Relaxed structures: CuAlO2

In CuAlO2, one Al atom in 8 was replaced by Mn, Pt or Au. All runs used one cell of 32 atoms, in which the atoms and the lattice relaxed.

Mn substituting for Al in CuAlO2 (P63/mmc), 1 in 8, spin-polarized, relaxed in r2SCAN (our DFT code):
{"group": "P-3m1", "cell": {"a": 5.735, "c": 11.307}, "sites": [["Al", "1b", 0, 0, 0.5], ["Al", "3e", 0, 0.5, 0], ["Al", "3f", 0, 0.5, 0.5], ["Cu", "2d", "1/3", "2/3", 0.7495], ["Cu", "6i", 0.1698, 0.3395, 0.2508], ["Mn", "1a", 0, 0, 0], ["O", "2d", "1/3", "2/3", 0.5848], ["O", "2d", "1/3", "2/3", 0.9136], ["O", "6i", 0.1666, 0.3333, 0.4154], ["O", "6i", 0.174, 0.3479, 0.0872]]}

Mn substituting for Al in CuAlO2 (P63/mmc), 1 in 8, spin-polarized, relaxed in PBEsol (our DFT code):
{"group": "P-3m1", "cell": {"a": 5.736, "c": 11.281}, "sites": [["Al", "1b", 0, 0, 0.5], ["Al", "3e", 0, 0.5, 0], ["Al", "3f", 0, 0.5, 0.5], ["Cu", "2d", "1/3", "2/3", 0.7496], ["Cu", "6i", 0.1696, 0.3392, 0.2507], ["Mn", "1a", 0, 0, 0], ["O", "2d", "1/3", "2/3", 0.5854], ["O", "2d", "1/3", "2/3", 0.9135], ["O", "6i", 0.1666, 0.3333, 0.4149], ["O", "6i", 0.173, 0.346, 0.0875]]}

Mn substituting for Al in CuAlO2 (P63/mmc), 1 in 8, spin-polarized, relaxed in HSE06 (VASP):
{"group": "P-3m1", "cell": {"a": 5.756, "c": 11.32}, "sites": [["Al", "1b", 0, 0, 0.5], ["Al", "3e", 0, 0.5, 0], ["Al", "3f", 0, 0.5, 0.5], ["Cu", "2d", "1/3", "2/3", 0.7493], ["Cu", "6i", 0.1697, 0.3394, 0.251], ["Mn", "1a", 0, 0, 0], ["O", "2d", "1/3", "2/3", 0.5845], ["O", "2d", "1/3", "2/3", 0.9137], ["O", "6i", 0.1666, 0.3332, 0.4157], ["O", "6i", 0.1742, 0.3485, 0.0869]]}

Pt substituting for Al in CuAlO2 (P63/mmc), 1 in 8, relaxed in r2SCAN (our DFT code):
{"group": "P-3m1", "cell": {"a": 5.784, "c": 11.343}, "sites": [["Al", "1b", 0, 0, 0.5], ["Al", "3e", 0, 0.5, 0], ["Al", "3f", 0, 0.5, 0.5], ["Cu", "2d", "1/3", "2/3", 0.7489], ["Cu", "6i", 0.1731, 0.3461, 0.2525], ["O", "2d", "1/3", "2/3", 0.5845], ["O", "2d", "1/3", "2/3", 0.9129], ["O", "6i", 0.1666, 0.3332, 0.4164], ["O", "6i", 0.1808, 0.3616, 0.0891], ["Pt", "1a", 0, 0, 0]]}

Pt substituting for Al in CuAlO2 (P63/mmc), 1 in 8, relaxed in PBEsol (our DFT code):
{"group": "P-3m1", "cell": {"a": 5.785, "c": 11.319}, "sites": [["Al", "1b", 0, 0, 0.5], ["Al", "3e", 0, 0.5, 0], ["Al", "3f", 0, 0.5, 0.5], ["Cu", "2d", "1/3", "2/3", 0.749], ["Cu", "6i", 0.1732, 0.3464, 0.2526], ["O", "2d", "1/3", "2/3", 0.585], ["O", "2d", "1/3", "2/3", 0.9128], ["O", "6i", 0.1666, 0.3332, 0.416], ["O", "6i", 0.1802, 0.3603, 0.0896], ["Pt", "1a", 0, 0, 0]]}

Pt substituting for Al in CuAlO2 (P63/mmc), 1 in 8, relaxed in HSE06 (VASP):
{"group": "P-3m1", "cell": {"a": 5.8, "c": 11.356}, "sites": [["Al", "1b", 0, 0, 0.5], ["Al", "3e", 0, 0.5, 0], ["Al", "3f", 0, 0.5, 0.5], ["Cu", "2d", "1/3", "2/3", 0.7488], ["Cu", "6i", 0.1723, 0.3445, 0.2525], ["O", "2d", "1/3", "2/3", 0.5842], ["O", "2d", "1/3", "2/3", 0.913], ["O", "6i", 0.1666, 0.3332, 0.4166], ["O", "6i", 0.1798, 0.3597, 0.0882], ["Pt", "1a", 0, 0, 0]]}

Au substituting for Al in CuAlO2 (P63/mmc), 1 in 8, spin-polarized, relaxed in r2SCAN (our DFT code):
{"group": "P-3m1", "cell": {"a": 5.821, "c": 11.331}, "sites": [["Al", "1b", 0, 0, 0.5], ["Al", "3e", 0, 0.5, 0], ["Al", "3f", 0, 0.5, 0.5], ["Au", "1a", 0, 0, 0], ["Cu", "2d", "1/3", "2/3", 0.7486], ["Cu", "6i", 0.1743, 0.3486, 0.2529], ["O", "2d", "1/3", "2/3", 0.584], ["O", "2d", "1/3", "2/3", 0.9123], ["O", "6i", 0.1666, 0.3332, 0.4167], ["O", "6i", 0.1856, 0.3711, 0.0908]]}

Au substituting for Al in CuAlO2 (P63/mmc), 1 in 8, spin-polarized, relaxed in PBEsol (our DFT code) (doubtful):
{"group": "P-3m1", "cell": {"a": 5.822, "c": 11.309}, "sites": [["Al", "1b", 0, 0, 0.5], ["Al", "3e", 0, 0.5, 0], ["Al", "3f", 0, 0.5, 0.5], ["Au", "1a", 0, 0, 0], ["Cu", "2d", "1/3", "2/3", 0.7487], ["Cu", "6i", 0.1753, 0.3506, 0.2531], ["O", "2d", "1/3", "2/3", 0.5846], ["O", "2d", "1/3", "2/3", 0.912], ["O", "6i", 0.1666, 0.3332, 0.4163], ["O", "6i", 0.1853, 0.3706, 0.0914]]}
